Trigonal NaAg2YCl6 from first principles

NaAg2YCl6 was modelled from NaAg2InCl6 (R3) by replacing In by Y.

PBEsol: plane-wave DFT (GPAW), gave the structure
HSE06: hybrid DFT (VASP), at the PBEsol geometry
MACE-MPA-0: machine-learned potential, relaxed for itself
r2SCAN: meta-GGA DFT (GPAW), relaxed for itself

Computing times, on virtual CPUs of a shared Intel Xeon server
Method | k-points | One run
PBEsol (GPAW) | 4×4×4 | 94 s on 2 CPUs
r2SCAN (GPAW) | 4×4×4 | 5.2 min on 4 CPUs
DD-PBE0 (VASP) | 3×3×3 | not given
HSE06 (VASP) | 3×3×3 | not given
MACE-MPA-0 | n/a | under 1 s on 1 CPU
One run is the wall time to compute the 10-atom cell from scratch, at fixed geometry with those k-points, plus any analysis of its bands, orbitals and charges, which differs between methods. One run of DD-PBE0 (VASP) leaves out the run for its permittivity.

Property | Method and value
Band gap (eV) | PBEsol gives 2.55, HSE06 gives 4.27, r2SCAN gives 3.33
Formation energy (eV/atom) | PBEsol gives −1.487, MACE-MPA-0 gives −1.575, r2SCAN gives −1.730
Volume per atom (Å³) | PBEsol gives 24.39, MACE-MPA-0 gives 26.38, r2SCAN gives 25.28
Bulk modulus (GPa) | PBEsol gives 34, MACE-MPA-0 gives 27, r2SCAN gives 33
Harmonic-mean electron mass (m_e) | PBEsol gives 0.410, r2SCAN gives 0.445
Harmonic-mean hole mass (m_e) | PBEsol gives 1.60
Shear modulus (GPa) | PBEsol gives 7, MACE-MPA-0 gives 7, r2SCAN gives 8
Debye temperature from elasticity (K) | PBEsol gives 161, MACE-MPA-0 gives 159, r2SCAN gives 175

In PBEsol the gap is nearly direct; the valence edge is mainly Ag d and Cl p; the conduction edge is mainly Ag s and Cl s.

At 0 K, PBEsol finds no imaginary vibration at the zone centre.

Trigonal, R3 (No. 146, hexagonal axes), with a = 6.752 Å, c = 18.534 Å
Na 3a (0, 0, 0.0033)
Cl 9b (0.3267, 0.3592, 0.2643), 9b (0.0128, 0.3292, 0.1002)
Ag 3a (0, 0, 0.1974), 3a (0, 0, 0.7024)
Y 3a (0, 0, 0.5088)

Na has 6 Cl at 2.74 to 2.83 Å; Y has 6 Cl at 2.62 to 2.63 Å; Ag has 6 Cl at 2.63 to 2.83 Å.